Relaxed structures: Pt2Ni

In Pt2Ni, every Pt atom was replaced by Cu, Pd, Ag or Ir. Each began in the structure of Pt2Ni, and the atoms and the lattice relaxed within its symmetry.

Pt2Ni (P-3m1), spin-polarized, relaxed in r2SCAN (VASP):
{"group": "P-3m1", "cell": {"a": 2.737, "c": 6.547}, "sites": [["Ni", "1a", 0, 0, 0], ["Pt", "2d", "1/3", "2/3", 0.3143]]}

Pt2Ni (P-3m1), spin-polarized, relaxed in WC (Quantum ESPRESSO):
{"group": "P-3m1", "cell": {"a": 2.719, "c": 6.481}, "sites": [["Ni", "1a", 0, 0, 0], ["Pt", "2d", "1/3", "2/3", 0.3165]]}

Pt2Ni (P-3m1), spin-polarized, relaxed in SOGGA11 (VASP):
{"group": "P-3m1", "cell": {"a": 2.734, "c": 6.59}, "sites": [["Ni", "1a", 0, 0, 0], ["Pt", "2d", "1/3", "2/3", 0.3203]]}

Pt2Ni (P-3m1), spin-polarized, relaxed in r2SCAN+rVV10 (our DFT code):
{"group": "P-3m1", "cell": {"a": 2.726, "c": 6.513}, "sites": [["Ni", "1a", 0, 0, 0], ["Pt", "2d", "1/3", "2/3", 0.3148]]}

Pt2Ni (P-3m1), spin-polarized, relaxed in vdW-DF2 (SIESTA):
{"group": "P-3m1", "cell": {"a": 2.853, "c": 6.778}, "sites": [["Ni", "1a", 0, 0, 0], ["Pt", "2d", "1/3", "2/3", 0.3127]]}

Cu2Ni (P-3m1), relaxed in WC (Quantum ESPRESSO):
{"group": "P-3m1", "cell": {"a": 2.486, "c": 6.124}, "sites": [["Cu", "2d", "1/3", "2/3", 0.3306], ["Ni", "1a", 0, 0, 0]]}

Cu2Ni (P-3m1), relaxed in r2SCAN+rVV10 (our DFT code):
{"group": "P-3m1", "cell": {"a": 2.483, "c": 6.119}, "sites": [["Cu", "2d", "1/3", "2/3", 0.3307], ["Ni", "1a", 0, 0, 0]]}

Cu2Ni (P-3m1), relaxed in vdW-DF2 (SIESTA):
{"group": "P-3m1", "cell": {"a": 2.6, "c": 6.42}, "sites": [["Cu", "2d", "1/3", "2/3", 0.3306], ["Ni", "1a", 0, 0, 0]]}

Pd2Ni (P-3m1), spin-polarized, relaxed in PBEsol (VASP):
{"group": "P-3m1", "cell": {"a": 2.691, "c": 6.393}, "sites": [["Ni", "1a", 0, 0, 0], ["Pd", "2d", "1/3", "2/3", 0.3199]]}

Pd2Ni (P-3m1), spin-polarized, relaxed in WC (Quantum ESPRESSO):
{"group": "P-3m1", "cell": {"a": 2.703, "c": 6.403}, "sites": [["Ni", "1a", 0, 0, 0], ["Pd", "2d", "1/3", "2/3", 0.3194]]}

Pd2Ni (P-3m1), spin-polarized, relaxed in r2SCAN+rVV10 (our DFT code):
{"group": "P-3m1", "cell": {"a": 2.716, "c": 6.401}, "sites": [["Ni", "1a", 0, 0, 0], ["Pd", "2d", "1/3", "2/3", 0.3181]]}

Pd2Ni (P-3m1), spin-polarized, relaxed in vdW-DF2 (SIESTA):
{"group": "P-3m1", "cell": {"a": 2.845, "c": 6.692}, "sites": [["Ni", "1a", 0, 0, 0], ["Pd", "2d", "1/3", "2/3", 0.3164]]}

Ag2Ni (P-3m1), relaxed in PBEsol (VASP):
{"group": "P-3m1", "cell": {"a": 2.755, "c": 6.647}, "sites": [["Ag", "2d", "1/3", "2/3", 0.3186], ["Ni", "1a", 0, 0, 0]]}

Ag2Ni (P-3m1), relaxed in WC (Quantum ESPRESSO):
{"group": "P-3m1", "cell": {"a": 2.763, "c": 6.664}, "sites": [["Ag", "2d", "1/3", "2/3", 0.3184], ["Ni", "1a", 0, 0, 0]]}

Ag2Ni (P-3m1), relaxed in SOGGA11 (VASP):
{"group": "P-3m1", "cell": {"a": 2.839, "c": 6.904}, "sites": [["Ag", "2d", "1/3", "2/3", 0.3183], ["Ni", "1a", 0, 0, 0]]}

Ag2Ni (P-3m1), relaxed in r2SCAN+rVV10 (our DFT code):
{"group": "P-3m1", "cell": {"a": 2.764, "c": 6.676}, "sites": [["Ag", "2d", "1/3", "2/3", 0.3181], ["Ni", "1a", 0, 0, 0]]}

Ag2Ni (P-3m1), relaxed in vdW-DF2 (SIESTA):
{"group": "P-3m1", "cell": {"a": 2.915, "c": 7.049}, "sites": [["Ag", "2d", "1/3", "2/3", 0.3173], ["Ni", "1a", 0, 0, 0]]}

Ir2Ni (P-3m1), relaxed in r2SCAN (VASP):
{"group": "P-3m1", "cell": {"a": 2.687, "c": 6.338}, "sites": [["Ir", "2d", "1/3", "2/3", 0.3233], ["Ni", "1a", 0, 0, 0]]}

Ir2Ni (P-3m1), relaxed in WC (Quantum ESPRESSO):
{"group": "P-3m1", "cell": {"a": 2.677, "c": 6.329}, "sites": [["Ir", "2d", "1/3", "2/3", 0.3241], ["Ni", "1a", 0, 0, 0]]}

Ir2Ni (P-3m1), relaxed in r2SCAN+rVV10 (our DFT code):
{"group": "P-3m1", "cell": {"a": 2.674, "c": 6.309}, "sites": [["Ir", "2d", "1/3", "2/3", 0.3236], ["Ni", "1a", 0, 0, 0]]}

Ir2Ni (P-3m1), relaxed in vdW-DF2 (SIESTA):
{"group": "P-3m1", "cell": {"a": 2.78, "c": 6.57}, "sites": [["Ir", "2d", "1/3", "2/3", 0.3234], ["Ni", "1a", 0, 0, 0]]}

Ag2Ni (P-3m1), held on the lattice of Pt2Ni, relaxed in r2SCAN (VASP):
{"group": "P-3m1", "cell": {"a": 2.737, "c": 6.548}, "sites": [["Ag", "2d", "1/3", "2/3", 0.3187], ["Ni", "1a", 0, 0, 0]]}

Ag2Ni (P-3m1), held on the lattice of Pt2Ni, relaxed in PBEsol (VASP):
{"group": "P-3m1", "cell": {"a": 2.711, "c": 6.468}, "sites": [["Ag", "2d", "1/3", "2/3", 0.3196], ["Ni", "1a", 0, 0, 0]]}

Ag2Ni (P-3m1), held on the lattice of Pt2Ni, relaxed in WC (Quantum ESPRESSO):
{"group": "P-3m1", "cell": {"a": 2.719, "c": 6.481}, "sites": [["Ag", "2d", "1/3", "2/3", 0.3194], ["Ni", "1a", 0, 0, 0]]}

Ag2Ni (P-3m1), held on the lattice of Pt2Ni, relaxed in r2SCAN+rVV10 (our DFT code):
{"group": "P-3m1", "cell": {"a": 2.725, "c": 6.514}, "sites": [["Ag", "2d", "1/3", "2/3", 0.3191], ["Ni", "1a", 0, 0, 0]]}

Ag2Ni (P-3m1), held on the lattice of Pt2Ni, relaxed in vdW-DF2 (SIESTA):
{"group": "P-3m1", "cell": {"a": 2.853, "c": 6.779}, "sites": [["Ag", "2d", "1/3", "2/3", 0.3185], ["Ni", "1a", 0, 0, 0]]}
